Relaxed structures: In2Ga2SeTe3

In In2Ga2SeTe3, every In atom was replaced by Au or Tl. Each began in the structure of In2Ga2SeTe3, and the atoms and the lattice relaxed within its symmetry.

Au2Ga2SeTe3 (Fmm2), held on the lattice of In2Ga2SeTe3, relaxed in PBE (VASP):
{"group": "Fmm2", "cell": {"a": 6.714, "b": 11.962, "c": 12.081}, "sites": [["Au", "8b", 0.25, 0.25, 0.3362], ["Ga", "8d", 0.2337, 0, 0.9659], ["Se", "4a", 0, 0, 0.1174], ["Te", "4a", 0, 0, 0.7858], ["Te", "8c", 0, 0.1683, 0.4963]]}
